Computed properties of V4O2H7F (P1)

This crystal was modelled from V2OF4 (C2/c) by replacing 87.5% of the F by H in an ordered pattern.

r2SCAN: meta-GGA DFT (our DFT code), gave the structure
HSE06: hybrid DFT (VASP), at the r2SCAN geometry
PBEsol: plane-wave DFT (our DFT code), relaxed for itself

Computing times, on virtual CPUs of a shared AMD EPYC server
Method | k-points | One run
r2SCAN (our DFT code) | 5×5×5 | 3.7 min on 1 CPU
PBEsol (our DFT code) | 5×5×5 | 92 s on 1 CPU
HSE06 (VASP) | 3×3×3 | not given
HISS (our DFT code) | 5×5×5 | 1.9 min on 8 CPUs
One run is the wall time to compute the 14-atom cell from scratch, at fixed geometry with those k-points, plus any analysis of its bands, orbitals and charges, which differs between methods. Semilocal runs correct the energies, forces and stresses of HISS (our DFT code) for a coarse k-mesh, and a single run's time leaves them out.

The spins were started parallel, and another order may lie lower.

The crystal is triclinic (P1). Its primitive cell in extended XYZ format, in Å:
14
Lattice="6.2051 -2.3143 0.1226 6.1543 2.1881 0.1723 -1.202 0.0682 4.9415" pbc="T T T"
O 5.27 -1.402 3.889
O 5.867 1.385 1.363
H 7.159 -0.447 2.465
H 3.969 0.403 2.759
H 4.582 -0.504 0.36
H 6.636 0.365 4.972
H 2.37 0.328 0.665
H 8.788 -0.426 4.508
H 1.745 -0.299 3.144
F 9.427 0.287 2.045
V 6.988 -1.137 4.086
V 4.175 1.024 1.097
V 3.564 -1.048 3.668
V 7.562 1.065 1.634

Property | r2SCAN | HSE06 | PBEsol
Band gap (eV) | 0.71 | 1.85 | 0.00
Formation energy (eV/atom) | −0.825 | n/a | −0.619
Spin moment per atom (μB) | 0.57 | 0.57 | 0.57
Volume per atom (Å³) | 9.88 | n/a | 9.41

In r2SCAN the valence edge is mainly V d; the conduction edge is mainly V d and O p. The hybrid HISS in our DFT code disagrees on the band gap, giving 3.23 eV. The machine-learned potential PET-OMat-S disagrees on the volume per atom, giving 10.60 Å³. PBEsol+DMFT in the program w2dynamics has no result, as it moved more charge than its fixed density allows.

At 0 K, PBEsol finds no imaginary vibration at the zone centre.